Rb2Ni3ZrF12 (R-3m)

The starting structure is that of Cs2Cu3ZrF12 (R-3m), with Cu replaced by Ni, and Cs replaced by Rb.

Method
VASP relaxed the atoms and the lattice in PBE+U, with PBE PAW potentials (F, Ni_pv, Rb_sv, Zr_sv), a 520 eV cutoff, Gaussian smearing of 0.05 eV, U = 6.2 eV on Ni d and 4×4×4 k-points along the computed cell's own vectors. r2SCAN was run once at that geometry, with no U, from the same starting spins. The spins are collinear and spin–orbit coupling is left out, so no moment has an orbital part. An atom's moment is the part within a sphere round it, so the atoms' moments needn't add up to the cell's. In a test, such moments on V to Ni lay typically 0.2 to 0.4 μB from measured ordered moments. In a test, a search of spin orders like the one below ended with antiparallel spins for three in four known antiferromagnets, and with parallel ones for seven in eight ferromagnets.

Computing times, on virtual CPUs of a shared Intel Xeon server
Method | k-points | Work | Runs | Total CPU time
PBE+U (VASP) | 4×4×4 | 1 cell of 18 atoms, relaxed | 5 | 5.2 h
r2SCAN (VASP) | 4×4×4 | 1 cell of 18 atoms, fixed geometry | 1 | 2.3 h
A total includes any relaxation, mostly from another method's geometry, and further runs for band edges, spin states, other properties or references, whose cells and meshes can differ.

The PBE+U formation energy is against the pure elements, each relaxed by the same method but with no U on Ni. It includes the fitted corrections of Wang et al. (2021) that the Materials Project uses: −0.462 eV for each F and −2.541 eV for each Ni. In a test on known compounds, such values lay typically 0.05 eV per atom from measured enthalpies, and over 0.18 in one case of ten. It doesn't show whether the crystal is stable against other compounds.

Results
Property | Method and value
Net spin moment of the 18-atom cell | PBE+U gives 2.00 μB, r2SCAN gives 2.00 μB
Formation energy | PBE+U gives −2.996 eV/atom
Volume | PBE+U gives 16.78 Å³ per atom

In PBE+U the state given has antiparallel spins that don't cancel, and a gap at the computed k-points. Its spins started with sizes of 3 μB on Ni. The crystal was first relaxed from a start with parallel spins, and one other pattern of signs was then tried at that geometry. That lay 8 meV per atom of Ni below the first state, so it was relaxed in its turn and is the one given. The first had parallel spins, with a net moment of 6.00 μB for this cell. So small a difference leaves the true order open. The relaxation kept the symmetry of the atoms and their starting spins. Any distortions of under 0.02 Å were then averaged out.

Structure
The crystal is trigonal (R-3m). Its 18-atom cell in JSON:
{"lattice_angstrom": [[3.6922, 2.1317, 6.3948], [-3.6922, 2.1317, 6.3948], [0.0, -4.2633, 6.3948]], "species": ["F", "F", "F", "F", "F", "F", "F", "F", "F", "F", "F", "F", "Ni", "Ni", "Ni", "Rb", "Rb", "Zr"], "fractional": [[0.4274, 0.4274, 0.8215], [0.8215, 0.4274, 0.4274], [0.4274, 0.8215, 0.4274], [0.5726, 0.1785, 0.5726], [0.5726, 0.5726, 0.1785], [0.1785, 0.5726, 0.5726], [0.5803, 0.1816, 0.1816], [0.1816, 0.1816, 0.5803], [0.1816, 0.5803, 0.1816], [0.8184, 0.4197, 0.8184], [0.4197, 0.8184, 0.8184], [0.8184, 0.8184, 0.4197], [0.0, 0.5, 0.5], [0.5, 0.0, 0.5], [0.5, 0.5, 0.0], [0.9047, 0.9047, 0.9047], [0.0953, 0.0953, 0.0953], [0.5, 0.5, 0.5]]}

Spin moments in μB, in the same order of atoms:
PBE+U: −0.02 0.02 0.02 0.02 −0.02 0.02 0.00 0.04 0.00 0.00 0.00 0.04 1.84 1.84 −1.84 0.00 0.00 0.00
r2SCAN: −0.02 0.02 0.02 0.02 −0.02 0.02 0.00 0.07 0.00 0.00 0.00 0.07 1.76 1.76 −1.75 0.00 0.00 0.00